Computed properties of InAl3AsSb3 (Amm2)

The starting structure is that of AlSb (F-43m), with 1/4 of the Sb replaced by As and 1/4 of the Al replaced by In in one ordered arrangement.

The geometry is from r2SCAN (our DFT code, 500 eV cutoff) under symmetry constraints. Single-point runs followed with the hybrid HSE06 (VASP).

Computing times, on virtual CPUs of a shared AMD EPYC server
Method | k-points | One run
r2SCAN (our DFT code) | 6×4×4 | 79 s on 1 CPU
r2SCAN+D3(BJ) (our DFT code) | 6×4×4 | 46 s on 1 CPU
HLE17 (VASP) | 6×4×4 | not given
HSE06 (VASP) | 4×2×2 | not given
HISS+SOC (our DFT code) | 4×2×2 | 4.6 min on 2 CPUs
One run is the wall time to compute the 8-atom cell from scratch, at fixed geometry with those k-points, plus any analysis of its bands, orbitals and charges, which differs between methods.

Spin-orbit coupling is left out of the properties listed below, though the crystal holds Sb. For the thermal conductivity, force constants were fitted to randomly displaced supercells, with k-meshes of their own, for the phonons' Boltzmann equation with three-phonon, four-phonon and isotope scattering. The crystal is perfect, ordered and at its 0 K volume, and conduction and scattering by electrons are left out. With r2SCAN or PBEsol, half of about 90 measured crystals came within a fifth and nine in ten within a factor of 2, not counting the softest and most anharmonic, for which no value is given. A random alloy can conduct several times less than an ordered one, and tens of times less if its masses differ widely. A learned potential lacks long-range dipole forces, and is typically 10 to 25% from DFT.

The crystal is orthorhombic (Amm2). Its primitive cell in JSON:
{"lattice_angstrom": [[4.3602, 0.0, 0.0], [0.0, 4.3412, 6.1497], [0.0, -4.3412, 6.1497]], "species": ["Al", "Al", "Al", "As", "In", "Sb", "Sb", "Sb"], "fractional": [[0.5, 0.4845, 0.0065], [0.0, 0.5008, 0.5008], [0.5, 0.0065, 0.4845], [0.5, 0.1337, 0.1337], [0.0, 0.0081, 0.0081], [0.0, 0.6118, 0.1288], [0.0, 0.1288, 0.6118], [0.5, 0.626, 0.626]]}

Property | Method and value
Band gap (eV) | r2SCAN gives 0.72, HSE06 gives 1.02
Formation energy (eV/atom) | r2SCAN gives −0.316
Volume per atom (Å³) | r2SCAN gives 29.10
Mean lattice thermal conductivity at 300 K (W/(m K)) | r2SCAN gives 23.3

In r2SCAN the gap is direct; the valence edge is mainly Sb p; the conduction edge is mainly In s and As s. Local-orbital LDA in the program CP2K disagrees on the band gap, giving 0.26 eV. WC in the program GPAW disagrees on the band gap, giving 0.29 eV.

At 0 K, r2SCAN finds no imaginary vibration at the zone centre.